Magnetic moments of Ba2MnF6 (Cmce)

The starting structure is that of Sr2CuF6 (Cmce), with Cu replaced by Mn, and Sr replaced by Ba.

VASP relaxed the atoms and the lattice in PBE+U, with PBE PAW potentials (F, Mn_pv, Ba_sv_GW), a 520 eV cutoff, Gaussian smearing of 0.05 eV, U = 3.9 eV on Mn d and 4×4×4 k-points along the computed cell's own vectors. r2SCAN was run once at that geometry, with no U, from the same starting spins. The spins are collinear and spin–orbit coupling is left out, so no moment has an orbital part. An atom's moment is the part within a sphere round it, so the atoms' moments needn't add up to the cell's. In a test, such moments on V to Ni lay typically 0.2 to 0.4 μB from measured ordered moments. In a test, a search of spin orders like the one below ended with antiparallel spins for three in four known antiferromagnets, and with parallel ones for seven in eight ferromagnets.

Computing times, on virtual CPUs of a shared server
Method | k-points | Work | Runs | Total CPU time
PBE+U (VASP) | 4×4×4 | 1 cell of 18 atoms, relaxed | 5 | 4.3 h
r2SCAN (VASP) | 4×4×4 | 1 cell of 18 atoms, fixed geometry | 1 | 1.8 h
A total includes any relaxation, mostly from another method's geometry, and further runs for band edges, spin states, other properties or references, whose cells and meshes can differ.

A machine-learned potential finds that the relaxed structure, once disturbed, distorts and gains about 23 meV per atom or more. The PBE+U formation energy is against the pure elements, each relaxed by the same method but with no U on Mn. It includes the fitted corrections of Wang et al. (2021) that the Materials Project uses: −0.462 eV for each F and −1.668 eV for each Mn. In a test on known compounds, such values lay typically 0.05 eV per atom from measured enthalpies, and over 0.18 in one case of ten. It doesn't show whether the crystal is stable against other compounds.

The crystal is orthorhombic (Cmce). Its 18-atom cell in POSCAR format:
Ba2MnF6
1.0
8.9514 -3.0522 0
8.9514 3.0522 0
0 0 6.1006
F Mn Ba
12 2 4
Direct
0.9022 0.2546 0.3234
0.4956 0.0044 0.25
0.0044 0.4956 0.75
0.0978 0.7454 0.6766
0.5044 0.9956 0.75
0.2546 0.9022 0.6766
0.5978 0.2454 0.8234
0.7546 0.4022 0.8234
0.9956 0.5044 0.25
0.2454 0.5978 0.1766
0.4022 0.7546 0.1766
0.7454 0.0978 0.3234
0 0 0.5
0.5 0.5 0
0.3384 0.3384 0.5
0.8384 0.8384 0
0.1616 0.1616 0
0.6616 0.6616 0.5

Spin moments in μB, in the same order of atoms:
PBE+U: 0.02 0.00 0.00 0.02 0.00 0.02 −0.02 −0.02 0.00 −0.02 −0.02 0.02 4.66 −4.66 0.00 0.00 0.00 0.00
r2SCAN: 0.03 0.00 0.00 0.03 0.00 0.03 −0.03 −0.03 0.00 −0.03 −0.03 0.03 4.60 −4.60 0.00 0.00 0.00 0.00

Net spin moment of the 18-atom cell: PBE+U gives 0.00 μB, r2SCAN gives 0.00 μB
Formation energy: PBE+U gives −3.758 eV/atom
Volume: PBE+U gives 18.52 Å³ per atom

In PBE+U the state given has antiparallel spins that cancel, and a gap at the computed k-points. Its spins started with sizes of 5 μB on Mn. The crystal was first relaxed from a start with parallel spins, and one other pattern of signs was then tried at that geometry. That lay 1 meV per atom of Mn below the first state, so it was relaxed in its turn and is the one given. The first had parallel spins, with a net moment of 10.00 μB for this cell. So small a difference leaves the true order open. The relaxation kept the symmetry of the atoms and their starting spins. Any distortions of under 0.02 Å were then averaged out.